Relaxed structures: TaSeS

The S and Se atoms of TaSeS were arranged in different patterns on the sites that they share. All patterns used one cell of 12 atoms with 8 of these sites, and the atoms and the lattice relaxed.

TaSeS (R3m), R3m order with 15% unlike pairs, relaxed in r2SCAN+D3(BJ) (VASP):
{"group": "R3m", "cell": {"a": 3.384, "c": 75.147}, "sites": [["S", "3a", 0, 0, 0.0644], ["S", "3a", 0, 0, 0.1051], ["S", "3a", 0, 0, 0.8117], ["S", "3a", 0, 0, 0.8525], ["Se", "3a", 0, 0, 0.3124], ["Se", "3a", 0, 0, 0.3572], ["Se", "3a", 0, 0, 0.5595], ["Se", "3a", 0, 0, 0.6042], ["Ta", "3a", 0, 0, 0.0014], ["Ta", "3a", 0, 0, 0.2485], ["Ta", "3a", 0, 0, 0.4987], ["Ta", "3a", 0, 0, 0.7514]]}

TaSeS (R3m), R3m order with 15% unlike pairs, relaxed in rev-vdW-DF2 (VASP):
{"group": "R3m", "cell": {"a": 3.381, "c": 74.876}, "sites": [["S", "3a", 0, 0, 0.0642], ["S", "3a", 0, 0, 0.1055], ["S", "3a", 0, 0, 0.8114], ["S", "3a", 0, 0, 0.8528], ["Se", "3a", 0, 0, 0.312], ["Se", "3a", 0, 0, 0.3576], ["Se", "3a", 0, 0, 0.5589], ["Se", "3a", 0, 0, 0.6045], ["Ta", "3a", 0, 0, 0.0015], ["Ta", "3a", 0, 0, 0.2483], ["Ta", "3a", 0, 0, 0.4987], ["Ta", "3a", 0, 0, 0.7515]]}

TaSeS (R3m), R3m order with 40% unlike pairs, relaxed in r2SCAN+D3(BJ) (VASP):
{"group": "R3m", "cell": {"a": 3.385, "c": 18.755}, "sites": [["S", "3a", 0, 0, 0.2599], ["Se", "3a", 0, 0, 0.431], ["Ta", "3a", 0, 0, 0.0066]]}

TaSeS (R3m), R3m order with 40% unlike pairs, relaxed in rev-vdW-DF2 (VASP):
{"group": "R3m", "cell": {"a": 3.382, "c": 18.681}, "sites": [["S", "3a", 0, 0, 0.7414], ["Se", "3a", 0, 0, 0.5675], ["Ta", "3a", 0, 0, 0.9936]]}

TaSeS (R3m), R3m order with 30% unlike pairs, relaxed in r2SCAN+D3(BJ) (VASP):
{"group": "R3m", "cell": {"a": 3.383, "c": 37.543}, "sites": [["S", "3a", 0, 0, 0.1311], ["S", "3a", 0, 0, 0.2127], ["Se", "3a", 0, 0, 0.6269], ["Se", "3a", 0, 0, 0.7166], ["Ta", "3a", 0, 0, 0.005], ["Ta", "3a", 0, 0, 0.5052]]}

TaSeS (R3m), R3m order with 30% unlike pairs, relaxed in rev-vdW-DF2 (VASP):
{"group": "R3m", "cell": {"a": 3.38, "c": 37.39}, "sites": [["S", "3a", 0, 0, 0.1306], ["S", "3a", 0, 0, 0.2134], ["Se", "3a", 0, 0, 0.626], ["Se", "3a", 0, 0, 0.7173], ["Ta", "3a", 0, 0, 0.0049], ["Ta", "3a", 0, 0, 0.5053]]}

TaSeS (R3m), R3m order with 25% unlike pairs, relaxed in r2SCAN+D3(BJ) (VASP):
{"group": "R3m", "cell": {"a": 3.385, "c": 75.256}, "sites": [["S", "3a", 0, 0, 0.1421], ["S", "3a", 0, 0, 0.392], ["S", "3a", 0, 0, 0.686], ["S", "3a", 0, 0, 0.9363], ["Se", "3a", 0, 0, 0.1847], ["Se", "3a", 0, 0, 0.4347], ["Se", "3a", 0, 0, 0.6434], ["Se", "3a", 0, 0, 0.8936], ["Ta", "3a", 0, 0, 0.2496], ["Ta", "3a", 0, 0, 0.4954], ["Ta", "3a", 0, 0, 0.7453], ["Ta", "3a", 0, 0, 0.9994]]}

TaSeS (R3m), R3m order with 25% unlike pairs, relaxed in rev-vdW-DF2 (VASP):
{"group": "R3m", "cell": {"a": 3.383, "c": 75.025}, "sites": [["S", "3a", 0, 0, 0.1418], ["S", "3a", 0, 0, 0.3917], ["S", "3a", 0, 0, 0.6863], ["S", "3a", 0, 0, 0.9366], ["Se", "3a", 0, 0, 0.1851], ["Se", "3a", 0, 0, 0.435], ["Se", "3a", 0, 0, 0.643], ["Se", "3a", 0, 0, 0.8933], ["Ta", "3a", 0, 0, 0.2497], ["Ta", "3a", 0, 0, 0.4954], ["Ta", "3a", 0, 0, 0.7453], ["Ta", "3a", 0, 0, 0.9994]]}
